Relaxed structures: AgHf2N3

Films of AgHf2N3 with (11-20) faces were cut to different thicknesses. Each has the bulk's composition, and bare surfaces. Indices refer to the conventional cell of the ordered crystal (R-3m). The in-plane lattice was held at the bulk's, and all atoms relaxed.

The (11-20) surface of AgHf2N3 (R-3m), 4.9 Å film, relaxed in PBEsol (Quantum ESPRESSO):
18
Lattice="8.9365 0 0 -1.1935 5.5292 0 0 0 16.2658" pbc="T T F"
N 6.454 1.741 6.49
N 1.687 1.946 6.49
Hf 3.07 0.475 6.629
Ag -0.398 1.843 6.596
Hf 5.07 3.211 6.629
N 3.474 4.608 6.638
Hf 5.964 0.542 8.133
N 4.07 1.843 8.133
Hf 2.177 3.145 8.133
N 5.901 4.247 8.133
Ag -0.995 4.608 8.133
N 1.047 4.968 8.133
Hf 3.07 0.475 9.637
Hf 5.07 3.211 9.637
N 3.474 4.608 9.628
Ag -0.398 1.843 9.67
N 6.454 1.741 9.776
N 1.687 1.946 9.776

The (11-20) surface of AgHf2N3 (R-3m), 6.5 Å film, relaxed in PBEsol (Quantum ESPRESSO):
24
Lattice="8.9365 0 0 -1.1935 5.5292 0 0 0 17.8987" pbc="T T F"
N 6.499 1.741 6.408
N 1.642 1.945 6.408
Ag -0.398 1.843 6.519
Hf 2.999 0.46 6.696
Hf 5.142 3.226 6.696
N 3.474 4.608 6.758
Hf 5.93 0.532 7.892
N 4.07 1.843 7.853
Hf 2.211 3.154 7.892
N 5.901 4.287 8.184
N 1.046 4.928 8.184
Ag -0.995 4.608 8.28
Ag -0.398 1.843 9.619
N 6.498 1.522 9.715
N 1.643 2.164 9.715
Hf 2.807 0.389 10.007
Hf 5.334 3.297 10.007
N 3.474 4.608 10.046
N 4.07 1.843 11.14
Hf 5.739 0.462 11.203
Hf 2.402 3.224 11.203
Ag -0.995 4.608 11.38
N 5.902 4.506 11.49
N 1.045 4.709 11.49

The (11-20) surface of AgHf2N3 (R-3m), 8.2 Å film, relaxed in PBEsol (Quantum ESPRESSO):
30
Lattice="8.9365 0 0 -1.1935 5.5292 0 0 0 19.5316" pbc="T T F"
N 6.475 1.704 6.467
N 1.666 1.983 6.467
Hf 3.035 0.507 6.646
Ag -0.398 1.843 6.585
Hf 5.106 3.179 6.646
N 3.474 4.608 6.698
Hf 5.922 0.467 8.004
N 4.07 1.843 8.022
Hf 2.219 3.219 8.004
N 5.923 4.233 8.106
N 1.025 4.983 8.106
Ag -0.995 4.608 8.216
Hf 2.944 0.471 9.766
N 6.461 1.515 9.766
Ag -0.398 1.843 9.766
N 1.68 2.171 9.766
Hf 5.197 3.215 9.766
N 3.474 4.608 9.766
Ag -0.995 4.608 11.316
N 5.923 4.233 11.425
N 1.025 4.983 11.425
Hf 5.922 0.467 11.528
N 4.07 1.843 11.509
Hf 2.219 3.219 11.528
N 3.474 4.608 12.833
Hf 3.035 0.507 12.885
Ag -0.398 1.843 12.947
Hf 5.106 3.179 12.885
N 6.475 1.704 13.065
N 1.666 1.983 13.065

The (11-20) surface of AgHf2N3 (R-3m), 9.8 Å film, relaxed in PBEsol (Quantum ESPRESSO):
36
Lattice="8.9365 0 0 -1.1935 5.5292 0 0 0 21.1644" pbc="T T F"
N 6.487 1.716 6.41
N 1.654 1.97 6.41
Ag -0.398 1.843 6.521
Hf 3.018 0.491 6.664
Hf 5.123 3.195 6.664
N 3.474 4.608 6.737
Hf 5.945 0.493 7.914
N 4.07 1.843 7.929
Hf 2.196 3.193 7.914
N 5.915 4.247 8.131
N 1.033 4.968 8.131
Ag -0.995 4.608 8.245
N 6.504 1.503 9.706
Ag -0.398 1.843 9.658
N 1.637 2.183 9.706
Hf 2.909 0.493 9.875
Hf 5.232 3.193 9.875
N 3.474 4.608 9.966
N 4.07 1.843 11.198
Hf 5.828 0.429 11.289
Hf 2.313 3.257 11.289
N 5.907 4.267 11.459
Ag -0.995 4.608 11.506
N 1.041 4.948 11.459
Ag -0.398 1.843 12.919
N 6.511 1.483 13.033
N 1.629 2.204 13.033
N 3.474 4.608 13.235
Hf 2.793 0.428 13.25
Hf 5.348 3.258 13.25
N 4.07 1.843 14.427
Hf 5.72 0.431 14.501
Hf 2.421 3.255 14.501
Ag -0.995 4.608 14.643
N 5.891 4.48 14.754
N 1.057 4.735 14.754
